Relaxed structures: TiSeS

A uniaxial stress strained TiSeS along [11-20]. Positive strain is tensile. The atoms and the rest of the lattice relaxed, so that the only stress is the imposed one.

TiSeS (P-3m1), -0.8% uniaxial strain along [11-20], relaxed in PBE+D3(BJ) (VASP):
{"group": "C2/m", "cell": {"a": 5.918, "b": 3.384, "c": 11.41, "beta": 90.17}, "sites": [["S", "4i", 0.1666, 0.5, 0.376], ["Se", "4i", 0.1666, 0.5, 0.8606], ["Ti", "2a", 0, 0, 0], ["Ti", "2c", 0, 0, 0.5]]}

TiSeS (P-3m1), +0.8% uniaxial strain along [11-20], relaxed in PBE+D3(BJ) (VASP):
{"group": "C2/m", "cell": {"a": 5.899, "b": 3.439, "c": 11.381, "beta": 90.17}, "sites": [["S", "4i", 0.1667, 0.5, 0.6235], ["Se", "4i", 0.1667, 0.5, 0.139], ["Ti", "2a", 0, 0, 0], ["Ti", "2c", 0, 0, 0.5]]}

TiSeS (P-3m1), +1.6% uniaxial strain along [11-20], relaxed in PBE+D3(BJ) (VASP):
{"group": "C2/m", "cell": {"a": 5.889, "b": 3.466, "c": 11.364, "beta": 90.33}, "sites": [["S", "4i", 0.1668, 0.5, 0.6233], ["Se", "4i", 0.1667, 0.5, 0.1388], ["Ti", "2a", 0, 0, 0], ["Ti", "2c", 0, 0, 0.5]]}

TiSeS (P-3m1), +1.6% uniaxial strain along [11-20], other dimensions held, relaxed in PBE+D3(BJ) (VASP):
{"group": "C2/m", "cell": {"a": 5.909, "b": 3.466, "c": 11.397, "beta": 90.0}, "sites": [["S", "4i", 0.1658, 0.5, 0.3771], ["Se", "4i", 0.1655, 0.5, 0.8617], ["Ti", "2a", 0, 0, 0], ["Ti", "2c", 0, 0, 0.5]]}
